Orthorhombic Ba2SrY from first principles

Ba2SrY was derived from Ba2SrCa (Pmmm) by replacing Ca by Y.

PBEsol: plane-wave DFT (our DFT code), gave the structure
PET-MAD-S 1.6: machine-learned potential, relaxed for itself

Computing times, on virtual CPUs of a shared AMD EPYC server
Method | k-points | One run
PBEsol (our DFT code) | 8×6×6 | 25 s on 1 CPU
r2SCAN (our DFT code) | 8×6×6 | 63 s on 1 CPU
TM (VASP) | 8×6×6 | not given
PET-MAD-S 1.6 | n/a | under 1 s on 1 CPU
One run is the wall time to compute the 4-atom cell from scratch, at fixed geometry with those k-points, plus any analysis of its bands, orbitals and charges, which differs between methods.

The plasma energy is the unscreened one, from the bands' slopes on the Fermi surface, which was sampled on a fine grid of its own, and not on the k-mesh. It is not the plasmon's energy, which is shifted by transitions between bands. Among metals that have been measured, Drude fits to optical data mostly come within 10% of such values for simple and noble metals. They are up to about 40% lower for transition metals and their compounds, and lower still for strongly correlated ones. The mean over directions is a root mean square. The product ρλ of resistivity and mean free path follows from the Fermi surface alone, which was sampled on a fine grid of its own, and not on the k-mesh. It assumes one mean free path λ for all electrons, and gives neither ρ nor λ by itself. The smaller it is, the less resistivity a thin film's or wire's surfaces add. As a guide to real films it is rough: among metals that have been measured, fits to resistivity against thickness match it for some, and are larger for most, at times tenfold. The mean over directions is a harmonic one.

The crystal is orthorhombic (Pmmm). Its primitive cell in fractional coordinates:
a, b, c = 4.474, 6.402, 6.392 Å; α, β, γ = 90°, 90°, 90°
Y 0 0.5 0.5
Sr 0.5 0.5 0
Ba 0 0 0
Ba 0.5 0 0.5

Property | PBEsol | PET-MAD-S 1.6
Formation energy (eV/atom) | 0.195 | 0.223
Volume per atom (Å³) | 45.77 | 49.18
Drude plasma energy (mean over directions), in eV | 2.47 | n/a
Resistivity times mean free path, ρλ (mean over directions), in 10⁻¹⁶ Ω m² | 29.3 | n/a

It has no band gap in PBEsol. Local-orbital LDA in the program SIESTA disagrees on the volume per atom, giving 41.57 Å³. The hybrid HSE06 in our DFT code has no result, as it relaxes the parent to another structure.

At 0 K, PBEsol finds an imaginary vibration in a supercell of 384 atoms, which may only come from too few k-points, though PBEsol in the program VASP finds no imaginary vibration at the zone centre. In PBEsol it is unstable against its elements.